Relaxed structures: LaCoAs2

Films of LaCoAs2 were cut with (100) or (101) faces. Each has the bulk's composition, and bare surfaces. Indices refer to the conventional cell of the ordered crystal (P4/nmm). The in-plane lattice was held at the bulk's, and all atoms relaxed.

The (100) surface of LaCoAs2 (P4/nmm), 11.7 Å film, spin-polarized, relaxed in PBEsol:
24
Lattice="3.8976 0 0 0 10.2123 0 0 0 22.744" pbc="T T F"
As 0 0.945 6.377
La 0 7.927 6.486
As 1.949 5.292 6.552
Co 1.949 10.192 6.823
La 1.949 2.641 8.214
As 0 5.313 8.167
Co 0 10.152 8.537
As 1.949 8.85 8.611
As 0 1.338 10.352
Co 1.949 0.028 10.461
As 1.949 5.095 10.517
La 0 7.565 10.487
As 0 5.117 12.227
La 1.949 2.647 12.258
Co 0 10.185 12.283
As 1.949 8.875 12.393
As 0 1.362 14.134
Co 1.949 0.06 14.207
La 0 7.571 14.53
As 1.949 4.9 14.577
Co 0 0.02 15.921
As 0 4.92 16.192
La 1.949 2.285 16.258
As 1.949 9.268 16.367

The (100) surface of LaCoAs2 (P4/nmm), 11.7 Å film, spin-polarized, relaxed in r2SCAN (doubtful):
24
Lattice="4.0183 0 0 0 10.0824 0 0 0 22.744" pbc="T T F"
As 0 0.983 6.196
As 2.009 5.248 6.39
La 0 7.887 6.357
Co 2.009 0.119 6.687
As 0 5.29 7.951
La 2.009 2.668 8.151
Co 0 0.002 8.368
As 2.009 8.836 8.491
As 0 1.365 10.307
La 0 7.493 10.401
Co 2.009 0.037 10.496
As 2.009 5.02 10.572
As 0 5.062 12.172
Co 0 10.045 12.248
La 2.009 2.589 12.343
As 2.009 8.717 12.437
As 0 1.247 14.253
Co 2.009 10.08 14.376
La 0 7.415 14.593
As 2.009 4.792 14.793
Co 0 9.964 16.058
La 2.009 2.195 16.387
As 0 4.835 16.354
As 2.009 9.099 16.548

The (101) surface of LaCoAs2 (P4/nmm), 10.9 Å film, spin-polarized, relaxed in PBEsol:
24
Lattice="10.9308 0 0 0 3.8976 0 0 0 23.0098" pbc="T T F"
As 9.645 0 6.571
As 4.751 0 6.897
Co 10.359 1.949 7.347
La 7.396 1.949 7.695
La 1.733 0 7.806
As 4.29 1.949 8.432
Co 9.714 0 8.951
As 10.913 1.949 9.506
As 7.708 0 10.054
As 3.255 0 10.695
Co 8.869 1.949 10.651
La 5.699 1.949 11.257
La 0.368 0 11.752
As 2.812 1.949 12.315
Co 8.129 0 12.359
As 9.29 1.949 12.956
As 6.085 0 13.504
Co 7.283 1.949 14.059
As 1.777 0 14.578
La 4.334 1.949 15.204
La 9.602 0 15.315
Co 6.639 0 15.663
As 1.316 1.949 16.113
As 7.353 1.949 16.439

The (101) surface of LaCoAs2 (P4/nmm), 10.9 Å film, spin-polarized, relaxed in r2SCAN (doubtful):
24
Lattice="10.8525 0 0 0 4.0183 0 0 0 23.0098" pbc="T T F"
As 9.787 0 6.395
As 4.871 0 6.803
Co 10.467 2.009 7.195
La 7.493 2.009 7.632
La 1.888 0 7.782
As 4.461 2.009 8.29
Co 9.796 0 8.765
As 0.018 2.009 9.423
As 7.79 0 10.049
Co 8.869 2.009 10.597
As 3.238 0 10.748
La 5.713 2.009 11.279
La 0.311 0 11.731
As 2.785 2.009 12.261
Co 8.007 0 12.413
As 9.086 2.009 12.961
As 6.005 0 13.587
Co 7.08 2.009 14.245
As 1.563 0 14.72
La 4.136 2.009 15.228
La 9.382 0 15.378
Co 6.409 0 15.814
As 1.153 2.009 16.207
As 7.089 2.009 16.615
